Computed properties of Fe7Co5Pd2 (P4/mmm)

The starting structure is that of CoFe (Pm-3m), with 2/7 of the Co replaced by Pd in one ordered arrangement.

Method
We optimised the atoms and lattice with plane-wave PBEsol in our DFT code, keeping the symmetry. We then ran r2SCAN (VASP) and mBEEF (VASP) on the result. For comparison we relaxed it with the machine-learned potential SevenNet-0.

Computing times, on virtual CPUs of a shared AMD EPYC server
Method | k-points | One run
PBEsol (our DFT code) | 11×11×2 | 80 s on 2 CPUs
r2SCAN (VASP) | 11×11×2 | not given
mBEEF (VASP) | 11×11×2 | not given
HSE06 (our DFT code) | 10×10×2 | 58 s on 16 CPUs
SevenNet-0 | n/a | under 1 s on 1 CPU
One run is the wall time to compute the 14-atom cell from scratch, at fixed geometry with those k-points, plus any analysis of its bands, orbitals and charges, which differs between methods.

mBEEF is a meta-GGA that was fitted to molecules, solids and adsorption together. The density of states is a broadened average over interpolated bands, and can be 20% or more from the value at the Fermi level itself. The spins were started parallel, and another order may lie lower.

Structure
The crystal is tetragonal (P4/mmm). Its primitive cell in POSCAR format:
Fe7Co5Pd2
1.0
2.7368 0 0
0 2.7368 0
0 0 21.7723
Fe Co Pd
7 5 2
Direct
0 0 0
0 0 0.1329
0 0 0.2667
0 0 0.4328
0 0 0.5672
0 0 0.7333
0 0 0.8671
0.5 0.5 0.0664
0.5 0.5 0.1979
0.5 0.5 0.5
0.5 0.5 0.8021
0.5 0.5 0.9336
0.5 0.5 0.3499
0.5 0.5 0.6501

Stability
At 0 K, PBEsol finds no imaginary vibration at the zone centre.

Properties
Property | Method and value
Formation energy (eV/atom) | PBEsol gives −0.006, SevenNet-0 gives −0.030
Bulk modulus (GPa) | PBEsol gives 208, SevenNet-0 gives 117
Density of states within 0.4 eV of E_F (states/eV per atom) | PBEsol gives 0.83, r2SCAN gives 0.53, mBEEF gives 0.56
Shear modulus (GPa) | PBEsol gives 89, SevenNet-0 gives 40

The hybrid HSE06 in our DFT code disagrees on the formation energy, giving −0.377 eV/atom. Local-orbital PBEsol in the program CP2K has no result, as it didn't converge within the allowed steps.